Relaxed structures: Ag2SnGeTe4

In Ag2SnGeTe4, every Ag atom was replaced by Li, Na or Au. Each began in the structure of Ag2SnGeTe4, and the atoms and the lattice relaxed within its symmetry.

Ag2SnGeTe4 (Fmm2), relaxed in HSE06 (our DFT code):
{"group": "Fmm2", "cell": {"a": 8.599, "b": 10.233, "c": 11.956}, "sites": [["Ag", "8b", 0.25, 0.25, 0.4992], ["Ge", "4a", 0, 0, 0.7579], ["Sn", "4a", 0, 0, 0.2254], ["Te", "8c", 0, 0.2177, 0.6494], ["Te", "8d", 0.2426, 0, 0.8933]]}

Ag2SnGeTe4 (Fmm2), relaxed in optB88-vdW (SIESTA):
{"group": "Fmm2", "cell": {"a": 8.81, "b": 10.494, "c": 11.689}, "sites": [["Ag", "8b", 0.25, 0.25, 0.4968], ["Ge", "4a", 0, 0, 0.7573], ["Sn", "4a", 0, 0, 0.2238], ["Te", "8c", 0, 0.2237, 0.6472], ["Te", "8d", 0.2454, 0, 0.899]]}

Li2SnGeTe4 (Fmm2), relaxed in PBEsol (our DFT code) (doubtful: it relaxed to a cell whose proportions differ from the given one's by over 8%):
{"group": "Fmm2", "cell": {"a": 8.515, "b": 10.464, "c": 10.643}, "sites": [["Ge", "4a", 0, 0, 0.7572], ["Li", "8b", 0.25, 0.25, 0.4884], ["Sn", "4a", 0, 0, 0.2226], ["Te", "8c", 0, 0.2234, 0.6455], ["Te", "8d", 0.2439, 0, 0.9098]]}

Li2SnGeTe4 (Fmm2), relaxed in HSE06 (our DFT code):
{"group": "Fmm2", "cell": {"a": 8.486, "b": 10.351, "c": 11.541}, "sites": [["Ge", "4a", 0, 0, 0.7573], ["Li", "8b", 0.25, 0.25, 0.4976], ["Sn", "4a", 0, 0, 0.2252], ["Te", "8c", 0, 0.2165, 0.6462], ["Te", "8d", 0.2426, 0, 0.8986]]}

Li2SnGeTe4 (Fmm2), relaxed in optB88-vdW (SIESTA):
{"group": "Fmm2", "cell": {"a": 8.752, "b": 10.655, "c": 10.977}, "sites": [["Ge", "4a", 0, 0, 0.7573], ["Li", "8b", 0.25, 0.25, 0.4898], ["Sn", "4a", 0, 0, 0.2253], ["Te", "8c", 0, 0.2226, 0.6429], ["Te", "8d", 0.2421, 0, 0.9096]]}

Na2SnGeTe4 (Fmm2), relaxed in HSE06 (our DFT code):
{"group": "Fmm2", "cell": {"a": 8.455, "b": 10.486, "c": 13.484}, "sites": [["Ge", "4a", 0, 0, 0.7575], ["Na", "8b", 0.25, 0.25, 0.4998], ["Sn", "4a", 0, 0, 0.2284], ["Te", "8c", 0, 0.2128, 0.6635], ["Te", "8d", 0.2471, 0, 0.8774]]}

Na2SnGeTe4 (Fmm2), relaxed in optB88-vdW (SIESTA):
{"group": "Fmm2", "cell": {"a": 8.612, "b": 10.758, "c": 12.944}, "sites": [["Ge", "4a", 0, 0, 0.7568], ["Na", "8b", 0.25, 0.25, 0.4943], ["Sn", "4a", 0, 0, 0.2273], ["Te", "8c", 0, 0.219, 0.6606], ["Te", "8d", 0.248, 0, 0.8867]]}

Au2SnGeTe4 (Fmm2), relaxed in PBEsol (our DFT code) (doubtful: two programs disagree under PBEsol):
{"group": "Fmm2", "cell": {"a": 8.84, "b": 10.063, "c": 11.218}, "sites": [["Au", "8b", 0.25, 0.25, 0.004], ["Ge", "4a", 0, 0, 0.7576], ["Sn", "4a", 0, 0, 0.2238], ["Te", "8c", 0, 0.2239, 0.6398], ["Te", "8d", 0.2432, 0, 0.899]]}

Au2SnGeTe4 (Fmm2), relaxed in HSE06 (our DFT code):
{"group": "Fmm2", "cell": {"a": 8.758, "b": 10.075, "c": 11.671}, "sites": [["Au", "8b", 0.25, 0.25, 0.0037], ["Ge", "4a", 0, 0, 0.7586], ["Sn", "4a", 0, 0, 0.2245], ["Te", "8c", 0, 0.2181, 0.6425], ["Te", "8d", 0.2408, 0, 0.8958]]}

Au2SnGeTe4 (Fmm2), relaxed in optB88-vdW (SIESTA):
{"group": "Fmm2", "cell": {"a": 9.007, "b": 10.436, "c": 11.507}, "sites": [["Au", "8b", 0.25, 0.25, 0.0005], ["Ge", "4a", 0, 0, 0.7584], ["Sn", "4a", 0, 0, 0.223], ["Te", "8c", 0, 0.2239, 0.6432], ["Te", "8d", 0.245, 0, 0.8993]]}

Au2SnGeTe4 (Fmm2), held on the lattice of Ag2SnGeTe4, relaxed in r2SCAN (our DFT code):
{"group": "Fmm2", "cell": {"a": 8.61, "b": 10.253, "c": 11.821}, "sites": [["Au", "8b", 0.25, 0.25, 0.0015], ["Ge", "4a", 0, 0, 0.7566], ["Sn", "4a", 0, 0, 0.225], ["Te", "8c", 0, 0.2199, 0.6439], ["Te", "8d", 0.2431, 0, 0.8974]]}

Au2SnGeTe4 (Fmm2), held on the lattice of Ag2SnGeTe4, relaxed in PBEsol (our DFT code):
{"group": "Fmm2", "cell": {"a": 8.629, "b": 10.179, "c": 11.42}, "sites": [["Au", "8b", 0.25, 0.25, 0.0015], ["Ge", "4a", 0, 0, 0.756], ["Sn", "4a", 0, 0, 0.2233], ["Te", "8c", 0, 0.2242, 0.6425], ["Te", "8d", 0.2444, 0, 0.8999]]}

Au2SnGeTe4 (Fmm2), held on the lattice of Ag2SnGeTe4, relaxed in HSE06 (our DFT code):
{"group": "Fmm2", "cell": {"a": 8.596, "b": 10.235, "c": 11.956}, "sites": [["Au", "8b", 0.25, 0.25, 0.0021], ["Ge", "4a", 0, 0, 0.7566], ["Sn", "4a", 0, 0, 0.2266], ["Te", "8c", 0, 0.2178, 0.6441], ["Te", "8d", 0.2411, 0, 0.8958]]}

Au2SnGeTe4 (Fmm2), held on the lattice of Ag2SnGeTe4, relaxed in optB88-vdW (SIESTA):
{"group": "Fmm2", "cell": {"a": 8.797, "b": 10.497, "c": 11.695}, "sites": [["Au", "8b", 0.25, 0.25, 0.4979], ["Ge", "4a", 0, 0, 0.7575], ["Sn", "4a", 0, 0, 0.2225], ["Te", "8c", 0, 0.2244, 0.6457], ["Te", "8d", 0.2468, 0, 0.8999]]}
